Relaxed structures: YScAl2N4

A uniaxial stress strained YScAl2N4 along [100]. Positive strain is tensile. Indices refer to the conventional cell of the ordered crystal (Pmm2). The atoms and the rest of the lattice relaxed, so that the only stress is the imposed one.

YScAl2N4 (Pmm2), unstable to distortion according to a learned potential, relaxed in LDA (Quantum ESPRESSO):
{"group": "Pmm2", "cell": {"a": 3.036, "b": 4.507, "c": 6.095}, "sites": [["Al", "1a", 0, 0, 0.9992], ["Al", "1d", 0.5, 0.5, 0.2426], ["N", "1b", 0, 0.5, 0.0207], ["N", "1b", 0, 0.5, 0.4896], ["N", "1c", 0.5, 0, 0.2143], ["N", "1c", 0.5, 0, 0.7763], ["Sc", "1d", 0.5, 0.5, 0.7683], ["Y", "1a", 0, 0, 0.4889]]}

YScAl2N4 (Pmm2), -1.5% uniaxial strain along [100], relaxed in PBEsol (VASP):
{"group": "Pmm2", "cell": {"a": 3.012, "b": 4.561, "c": 6.152}, "sites": [["Al", "1a", 0, 0, 0.9998], ["Al", "1d", 0.5, 0.5, 0.243], ["N", "1b", 0, 0.5, 0.0211], ["N", "1b", 0, 0.5, 0.4872], ["N", "1c", 0.5, 0, 0.2141], ["N", "1c", 0.5, 0, 0.777], ["Sc", "1d", 0.5, 0.5, 0.7687], ["Y", "1a", 0, 0, 0.489]]}

YScAl2N4 (Pmm2), -1.5% uniaxial strain along [100], relaxed in LDA (Quantum ESPRESSO):
{"group": "Pmm2", "cell": {"a": 2.991, "b": 4.525, "c": 6.108}, "sites": [["Al", "1a", 0, 0, 0.9994], ["Al", "1d", 0.5, 0.5, 0.2429], ["N", "1b", 0, 0.5, 0.0209], ["N", "1b", 0, 0.5, 0.4882], ["N", "1c", 0.5, 0, 0.2137], ["N", "1c", 0.5, 0, 0.7772], ["Sc", "1d", 0.5, 0.5, 0.7687], ["Y", "1a", 0, 0, 0.489]]}

YScAl2N4 (Pmm2), -3% uniaxial strain along [100], relaxed in PBEsol (VASP):
{"group": "Pmm2", "cell": {"a": 2.967, "b": 4.579, "c": 6.166}, "sites": [["Al", "1a", 0, 0, 0.9999], ["Al", "1d", 0.5, 0.5, 0.2432], ["N", "1b", 0, 0.5, 0.0214], ["N", "1b", 0, 0.5, 0.4861], ["N", "1c", 0.5, 0, 0.2136], ["N", "1c", 0.5, 0, 0.7778], ["Sc", "1d", 0.5, 0.5, 0.769], ["Y", "1a", 0, 0, 0.4889]]}

YScAl2N4 (Pmm2), -3% uniaxial strain along [100], relaxed in LDA (Quantum ESPRESSO):
{"group": "Pmm2", "cell": {"a": 2.945, "b": 4.541, "c": 6.123}, "sites": [["Al", "1a", 0, 0, 0.9995], ["Al", "1d", 0.5, 0.5, 0.2431], ["N", "1b", 0, 0.5, 0.0211], ["N", "1b", 0, 0.5, 0.487], ["N", "1c", 0.5, 0, 0.2132], ["N", "1c", 0.5, 0, 0.778], ["Sc", "1d", 0.5, 0.5, 0.7691], ["Y", "1a", 0, 0, 0.489]]}

YScAl2N4 (Pmm2), -4.5% uniaxial strain along [100], relaxed in PBEsol (VASP):
{"group": "Pmm2", "cell": {"a": 2.921, "b": 4.594, "c": 6.182}, "sites": [["Al", "1a", 0, 0, 0], ["Al", "1d", 0.5, 0.5, 0.2433], ["N", "1b", 0, 0.5, 0.0217], ["N", "1b", 0, 0.5, 0.4852], ["N", "1c", 0.5, 0, 0.2131], ["N", "1c", 0.5, 0, 0.7785], ["Sc", "1d", 0.5, 0.5, 0.7693], ["Y", "1a", 0, 0, 0.4889]]}

YScAl2N4 (Pmm2), -4.5% uniaxial strain along [100], relaxed in LDA (Quantum ESPRESSO):
{"group": "Pmm2", "cell": {"a": 2.9, "b": 4.556, "c": 6.141}, "sites": [["Al", "1a", 0, 0, 0.9996], ["Al", "1d", 0.5, 0.5, 0.2432], ["N", "1b", 0, 0.5, 0.0214], ["N", "1b", 0, 0.5, 0.486], ["N", "1c", 0.5, 0, 0.2127], ["N", "1c", 0.5, 0, 0.7787], ["Sc", "1d", 0.5, 0.5, 0.7694], ["Y", "1a", 0, 0, 0.489]]}

YScAl2N4 (Pmm2), -4.5% uniaxial strain along [100], other dimensions held, relaxed in PBEsol (VASP):
{"group": "Pmm2", "cell": {"a": 2.921, "b": 4.542, "c": 6.141}, "sites": [["Al", "1a", 0, 0, 0.9999], ["Al", "1d", 0.5, 0.5, 0.2432], ["N", "1b", 0, 0.5, 0.0218], ["N", "1b", 0, 0.5, 0.4858], ["N", "1c", 0.5, 0, 0.2132], ["N", "1c", 0.5, 0, 0.7784], ["Sc", "1d", 0.5, 0.5, 0.7689], ["Y", "1a", 0, 0, 0.489]]}

YScAl2N4 (Pmm2), -4.5% uniaxial strain along [100], other dimensions held, relaxed in LDA (Quantum ESPRESSO):
{"group": "Pmm2", "cell": {"a": 2.9, "b": 4.507, "c": 6.095}, "sites": [["Al", "1a", 0, 0, 0.9994], ["Al", "1d", 0.5, 0.5, 0.2432], ["N", "1b", 0, 0.5, 0.0215], ["N", "1b", 0, 0.5, 0.4866], ["N", "1c", 0.5, 0, 0.2128], ["N", "1c", 0.5, 0, 0.7785], ["Sc", "1d", 0.5, 0.5, 0.769], ["Y", "1a", 0, 0, 0.489]]}
